Relaxed structures: NbF5

In NbF5, every F atom was replaced by H, Cl or Br. Each began in the structure of NbF5, and the atoms and the lattice relaxed within its symmetry.

NbH5 (I4/m), unstable to distortion according to a learned potential, relaxed in r2SCAN+D3(BJ):
{"group": "I4/m", "cell": {"a": 4.6, "c": 3.368}, "sites": [["H", "2b", 0, 0, 0.5], ["H", "8h", 0.1213, 0.6986, 0.5], ["Nb", "2a", 0, 0, 0]]}

NbH5 (I4/m), unstable to distortion according to a learned potential, relaxed in PBE+D3(BJ):
{"group": "I4/m", "cell": {"a": 4.519, "c": 3.376}, "sites": [["H", "2b", 0, 0, 0.5], ["H", "8h", 0.1101, 0.6948, 0.5], ["Nb", "2a", 0, 0, 0]]}

NbCl5 (I4/m), unstable to distortion according to a learned potential, relaxed in r2SCAN+D3(BJ):
{"group": "I4/m", "cell": {"a": 7.963, "c": 4.961}, "sites": [["Cl", "2b", 0, 0, 0.5], ["Cl", "8h", 0.0792, 0.2795, 0], ["Nb", "2a", 0, 0, 0]]}

NbBr5 (I4/m), unstable to distortion according to a learned potential, relaxed in r2SCAN+D3(BJ):
{"group": "I4/m", "cell": {"a": 8.393, "c": 5.272}, "sites": [["Br", "2b", 0, 0, 0.5], ["Br", "8h", 0.0824, 0.2832, 0], ["Nb", "2a", 0, 0, 0]]}

NbBr5 (I4/m), unstable to distortion according to a learned potential, relaxed in PBE+D3(BJ):
{"group": "I4/m", "cell": {"a": 8.366, "c": 5.265}, "sites": [["Br", "2b", 0, 0, 0.5], ["Br", "8h", 0.0843, 0.2845, 0], ["Nb", "2a", 0, 0, 0]]}
